Crystal record: Cu3Co4Si (I4/mmm)

Cu3Co4Si was derived from Mn3Co4Si (I4/mmm) by replacing Mn by Cu.

How was it computed?
Structure relaxed by PBEsol in the program VASP. Relaxed separately: the machine-learned potential PET-OMat-S.

Computing times, on virtual CPUs of a shared Intel Xeon server
Method | k-points | One run
PBEsol (VASP) | 10×10×10 | not given
r2SCAN-L (VASP) | 10×10×10 | not given
PET-OMat-S | n/a | under 1 s on 1 CPU
PBEsol+DMFT (w2dynamics) | 12×12×12 | 9.1 min on 8 CPUs
One run is the wall time to compute the 8-atom cell from scratch, at fixed geometry with those k-points, plus any analysis of its bands, orbitals and charges, which differs between methods. DMFT's k-points and times are for primitive cells, which can have fewer atoms, and one run covers its bands and all the iterations of its loop.

The anisotropy is the energy with the spins across an axis, as a mean over such directions, less that with them along it. Here that axis is the crystal's main axis of symmetry. It is the spin-orbit part alone, with no dipolar or shape energy, for a perfectly ordered crystal at 0 K, from the magnetic force theorem on a finer k-mesh than the one listed (in the first method, 17×17×17). In tests on 17 metals, PBEsol gave the measured sign for 16, but came within a factor of two for only 10. Bulk Cu3Co4Si was computed with parallel spins. At its relaxed geometry under PBEsol, one antiparallel start ends about 65 meV per magnetic atom higher, and no other order was tried.

Where are the atoms?
The crystal is tetragonal (I4/mmm). Its primitive cell in POSCAR format:
Cu3Co4Si
1.0
-3.8927 0 0
0 3.8927 0
1.9464 -1.9464 -5.6155
Si Cu Co
1 3 4
Direct
0.5 0.5 0
0 0 0
0.7522 0.7522 0.5045
0.2478 0.2478 0.4955
0.8807 0.3807 0.7614
0.1193 0.6193 0.2386
0.3807 0.8807 0.7614
0.6193 0.1193 0.2386

What is known of its stability?
At 0 K, PET-OMat-S finds it unstable, with imaginary vibration in a supercell of 64 atoms (down to 30i cm⁻¹).

What does the calculation predict?
Property | PBEsol | PET-OMat-S
Formation energy (eV/atom) | −0.011 | 0.025
Spin moment per atom (μB) | 0.40 | n/a
Volume per atom (Å³) | 10.64 | 11.06
Magnetocrystalline anisotropy (positive for an easy axis), in meV/atom | 0.003 | n/a

It has no band gap in PBEsol, and the states at the Fermi level are mainly Co d. r2SCAN+rVV10 in the program VASP has no result, as it relaxes the crystal to another structure. Dynamical mean-field theory (PBEsol+DMFT in w2dynamics; U = 7.3 eV and J = 0.88 eV on Co d) describes the paramagnet at 600 K. Such results depend on U and J. The paramagnet is a Fermi liquid. It has a mass enhancement of 1.9 and no large unscreened d moment.